Crystal record: Ca4SeTe3 (P-4m2)

Ca4SeTe3 was modelled from Mg4SeTe3 (P-4m2) by replacing Mg by Ca.

How was it computed?
The geometry is from r2SCAN (VASP, 450 eV cutoff) under symmetry constraints. Single-point runs followed with the hybrid B3LYP (VASP). Values from PBEsol (Quantum ESPRESSO) follow a separate relaxation.

Computing times, on virtual CPUs of a shared server
Method | k-points | One run
r2SCAN (VASP) | 5×5×2 | not given
r2SCAN (GPAW) | 5×5×2 | 13 min on 8 CPUs
PBEsol (Quantum ESPRESSO) | 5×5×2 | not given
MS2 (VASP) | 5×5×2 | not given
B3LYP (VASP) | 3×3×1 | not given
One run is the wall time to compute the 8-atom cell from scratch, at fixed geometry with those k-points, plus any analysis of its bands, orbitals and charges, which differs between methods.

The cell's proportions changed by 58% as it relaxed. A machine-learned potential finds that this structure, once disturbed, distorts and gains at least 141 meV per atom. Spin-orbit coupling is left out of the properties listed below, though the crystal holds Te.

What does the calculation predict?
Property | r2SCAN | B3LYP | PBEsol
Band gap (eV) | 3.04 | 3.79 | 2.30
Formation energy (eV/atom) | −1.746 | n/a | −1.469
Volume per atom (Å³) | 37.78 | n/a | 35.46
Harmonic-mean electron mass (m_e) | n/a | n/a | 0.293
Harmonic-mean hole mass (m_e) | 1.47 | n/a | 1.10

In r2SCAN the gap is nearly direct; the valence edge is mainly Te p and Se p.

What is known of its stability?
At 0 K, the machine-learned potential MACE-MPA-0 finds it unstable against strain.

Where are the atoms?
The crystal is tetragonal (P-4m2). Its primitive cell in JSON:
{"lattice_angstrom": [[5.4447, 0.0, 0.0], [0.0, 5.4447, 0.0], [0.0, 0.0, 10.195]], "species": ["Ca", "Ca", "Ca", "Ca", "Se", "Te", "Te", "Te"], "fractional": [[0.5, 0.0, 0.5737], [0.0, 0.5, 0.4263], [0.5, 0.0, 0.1398], [0.0, 0.5, 0.8602], [0.0, 0.0, 0.5], [0.5, 0.5, 0.2823], [0.0, 0.0, 0.0], [0.5, 0.5, 0.7177]]}